Tetragonal Ag2CuAl2 from first principles

Ag2CuAl2 was built from Co2CuAl2 (I4/mmm; itself made from Al by substitution) by replacing Co by Ag.

The geometry is from PBEsol (VASP, 500 eV cutoff) under symmetry constraints.

Computing times, on virtual CPUs of a shared server
Method | k-points | One run
PBEsol (VASP) | 13×13×13 | 2.3 min on 1 CPU
r2SCAN (VASP) | 13×13×13 | 6.8 min on 2 CPUs
One run is the wall time to compute the 5-atom cell from scratch, at fixed geometry with those k-points, plus any analysis of its bands, orbitals and charges, which differs between methods.

PBEsol: This metal's phonons change too much with the k-mesh or smearing to give. The plasma energy is the unscreened one, from the bands' slopes on the Fermi surface, which was sampled on a fine grid of its own, and not on the k-mesh. It is not the plasmon's energy, which is shifted by transitions between bands. Among metals that have been measured, Drude fits to optical data mostly come within 10% of such values for simple and noble metals. They are up to about 40% lower for transition metals and their compounds, and lower still for strongly correlated ones. The mean over directions is a root mean square. The product ρλ of resistivity and mean free path follows from the Fermi surface alone, which was sampled on a fine grid of its own, and not on the k-mesh. It assumes one mean free path λ for all electrons, and gives neither ρ nor λ by itself. The smaller it is, the less resistivity a thin film's or wire's surfaces add. As a guide to real films it is rough: among metals that have been measured, fits to resistivity against thickness match it for some, and are larger for most, at times tenfold. The mean over directions is a harmonic one.

Tetragonal, I4/mmm (No. 139), with a = 2.890 Å, c = 17.771 Å
Al 4e (0, 0, 0.4123)
Ag 4e (0, 0, 0.1913)
Cu 2a (0, 0, 0)

Property | PBEsol
Formation energy (eV/atom) | −0.132
Volume per atom (Å³) | 14.84
Drude plasma energy (mean over directions), in eV | 7.29
Resistivity times mean free path, ρλ (mean over directions), in 10⁻¹⁶ Ω m² | 11.4

It has no band gap in PBEsol. The machine-learned potential SevenNet-0 has no result, as it relaxes the parent to another structure. The force field EAM has no result, as it relaxes the parent to another structure.

At 0 K, PBEsol finds no imaginary vibration at the zone centre.